Sc3CuAl3Ge2 (P-62m)

Sc3CuAl3Ge2 was modelled from Sc3ZnAl3Ge2 (P-62m) by replacing Zn by Cu.

r2SCAN: meta-GGA DFT (our DFT code), gave the structure
PBEsol: plane-wave DFT (our DFT code), relaxed for itself

Computing times, on virtual CPUs of a shared AMD EPYC server
Method | k-points | One run
r2SCAN (our DFT code) | 5×5×8 | 40 s on 1 CPU
PBEsol (our DFT code) | 5×5×8 | 25 s on 1 CPU
TASK (VASP) | 5×5×8 | not given
LAK (VASP) | 5×5×8 | not given
HSE06 (our DFT code) | 5×5×8 | 2.6 min on 4 CPUs
One run is the wall time to compute the 9-atom cell from scratch, at fixed geometry with those k-points, plus any analysis of its bands, orbitals and charges, which differs between methods.

The resistivity is only the part that phonons cause in a perfect, ordered crystal, by the Boltzmann equation with harmonic phonons and no thermal expansion. In tests, half of 74 compounds measured 1.1 to 2 times r2SCAN's value, or 1.2 to 2.1 times PBEsol's, in part from their defects. A quarter measured more, carbides often several times as much, and a few about a third less than was computed. The mean over directions is the inverse of the mean conductivity, and is near a polycrystal's value.

Property | Method and value
Formation energy (eV/atom) | r2SCAN gives −0.697, PBEsol gives −0.678
Volume per atom (Å³) | r2SCAN gives 17.18, PBEsol gives 16.88
Resistivity from phonons at 300 K (mean over directions), in μΩ cm | r2SCAN gives 31.4, PBEsol gives 32.0
Bulk modulus (GPa) | PBEsol gives 100

It has no band gap in r2SCAN. It has none in HSE06 either.

At 0 K, r2SCAN finds no imaginary vibration in a supercell of 108 atoms.

The crystal is hexagonal (P-62m). Its primitive cell in extended XYZ format, in Å:
9
Lattice="6.7317 0 0 -3.3658 5.8298 0 0 0 3.9394" pbc="T T T"
Al -0.796 1.379 1.97
Al 1.592 0 1.97
Al 2.57 4.451 1.97
Sc -2.008 3.478 0
Sc 4.017 0 0
Sc 1.358 2.351 0
Cu 0 0 0
Ge 3.366 1.943 1.97
Ge 0 3.887 1.97